Crystal record: MoZn3 (P4/mmm)

This crystal was modelled from TaZn3 (P4/mmm) by replacing Ta by Mo.

Method
The geometry is from r2SCAN (our DFT code, 500 eV cutoff) under symmetry constraints. Values from the hybrid HSE06 (our DFT code) follow a separate relaxation.

Computing times, on virtual CPUs of a shared AMD EPYC server
Method | k-points | One run
r2SCAN (our DFT code) | 13×13×5 | 28 s on 1 CPU
r2SCAN+SOC (our DFT code) | 13×13×5 | 82 s on 1 CPU
HSEsol+SOC (our DFT code) | 11×11×4 | 78 s on 8 CPUs
HSE06 (our DFT code) | 11×11×4 | 43 s on 2 CPUs
PBEsol+DMFT (w2dynamics) | 22×22×8 | not given
One run is the wall time to compute the 4-atom cell from scratch, at fixed geometry with those k-points, plus any analysis of its bands, orbitals and charges, which differs between methods. DMFT's k-points and times are for primitive cells, which can have fewer atoms, and one run covers its bands and all the iterations of its loop.

The plasma energy is the unscreened one, from the bands' slopes on the Fermi surface, which was sampled on a fine grid of its own, and not on the k-mesh. It is not the plasmon's energy, which is shifted by transitions between bands. Among metals that have been measured, Drude fits to optical data mostly come within 10% of such values for simple and noble metals. They are up to about 40% lower for transition metals and their compounds, and lower still for strongly correlated ones. The mean over directions is a root mean square. The product ρλ of resistivity and mean free path follows from the Fermi surface alone, which was sampled on a fine grid of its own, and not on the k-mesh. It assumes one mean free path λ for all electrons, and gives neither ρ nor λ by itself. The smaller it is, the less resistivity a thin film's or wire's surfaces add. As a guide to real films it is rough: among metals that have been measured, fits to resistivity against thickness match it for some, and are larger for most, at times tenfold. The mean over directions is a harmonic one. HSE06 tends to make a metal's bands too wide and its moments too large, so a GGA is often nearer to measurement.

Properties
Property | Method and value
Formation energy (eV/atom) | r2SCAN gives 0.080, HSE06 gives 0.113
Volume per atom (Å³) | r2SCAN gives 14.30, HSE06 gives 14.73
Drude plasma energy (mean over directions), in eV | r2SCAN gives 6.00
Resistivity times mean free path, ρλ (mean over directions), in 10⁻¹⁶ Ω m² | r2SCAN gives 9.2

It has no band gap in r2SCAN. It has none in HSEsol+SOC or HSE06 either. Dynamical mean-field theory (PBEsol+DMFT in w2dynamics; U = 3.2 eV and J = 0.53 eV on Mo d) describes the paramagnet at 600 K. Such results depend on U and J. The paramagnet is a Fermi liquid. It has a mass enhancement of 1.1 and no large unscreened d moment.

Stability
At 0 K, PBEsol in our DFT code finds an imaginary vibration in a supercell of 200 atoms, which may only come from too few k-points, though local-orbital LDA in the program SIESTA finds no imaginary vibration at the zone centre. In r2SCAN it is unstable against its elements.

Structure
The crystal is tetragonal, P4/mmm (No. 123), with a = 2.659 Å, c = 8.091 Å. Its sites are Zn 1b (0, 0, 1/2), 2h (1/2, 1/2, 0.256); Mo 1a (0, 0, 0).